Crystal record: CrIr2Ni (I-4m2)

This crystal was modelled from CrPt2Ni (I-4m2) by replacing Pt by Ir.

PBEsol: plane-wave DFT (VASP), gave the structure
SevenNet-l3i5: machine-learned potential, relaxed for itself
TASK: meta-GGA DFT (VASP), at the PBEsol geometry
r2SCAN: meta-GGA DFT (VASP), relaxed for itself

Computing times, on virtual CPUs of a shared Intel Xeon server
Method | k-points | One run
PBEsol (VASP) | 11×11×5 | not given
TASK (VASP) | 11×11×5 | not given
r2SCAN (VASP) | 11×11×5 | not given
SevenNet-l3i5 | n/a | under 1 s on 1 CPU
PBEsol+DMFT (w2dynamics) | 16×16×16 | 8.8 min on 8 CPUs
One run is the wall time to compute the 8-atom cell from scratch, at fixed geometry with those k-points, plus any analysis of its bands, orbitals and charges, which differs between methods. DMFT's k-points and times are for primitive cells, which can have fewer atoms, and one run covers its bands and all the iterations of its loop.

TASK is a meta-GGA for band gaps, whose exchange depends strongly on the kinetic energy density, with LDA correlation. The density of states is a broadened average over interpolated bands, and can be 20% or more from the value at the Fermi level itself. Bulk CrIr2Ni was computed with one antiparallel order, which can lower its symmetry. At its relaxed geometry under PBEsol, the parallel order ends within 15 meV per magnetic atom, so the true order is left open.

Property | Method and value
Formation energy (eV/atom) | PBEsol gives −0.078, SevenNet-l3i5 gives −0.127, r2SCAN gives −0.090
Volume per atom (Å³) | PBEsol gives 12.61, SevenNet-l3i5 gives 13.04, r2SCAN gives 13.03
Bulk modulus (GPa) | SevenNet-l3i5 gives 302
Density of states within 0.4 eV of E_F (states/eV per atom) | PBEsol gives 1.24, TASK gives 1.06, r2SCAN gives 1.15

It has no band gap in PBEsol, and the states at the Fermi level are mainly Ir d, Cr d and Ni d. Dynamical mean-field theory (PBEsol+DMFT in w2dynamics; U = 4.5 eV and J = 0.7 eV on Cr d; U = 8.5 eV and J = 0.93 eV on Ni d) describes the paramagnet at 600 K. Such results depend on U and J. The paramagnet is a metal whose quasiparticles are damped, so its mass enhancement is rough. It has a mass enhancement of 1.8 and unscreened d moments of up to 1.2 μB.

At 0 K, SevenNet-l3i5 finds no imaginary vibration in a supercell of 32 atoms.

The crystal is tetragonal (I-4m2). Its 8-atom cell in extended XYZ format, in Å:
8
Lattice="3.6422 0 0 0 -3.6422 0 0 0 -7.6059" pbc="T T T"
Cr 0 0 0
Cr 1.821 -1.821 -3.803
Ni 1.821 0 -5.704
Ni 0 -1.821 -1.901
Ir 0 0 -3.803
Ir 0 -1.821 -5.704
Ir 1.821 -1.821 0
Ir 1.821 0 -1.901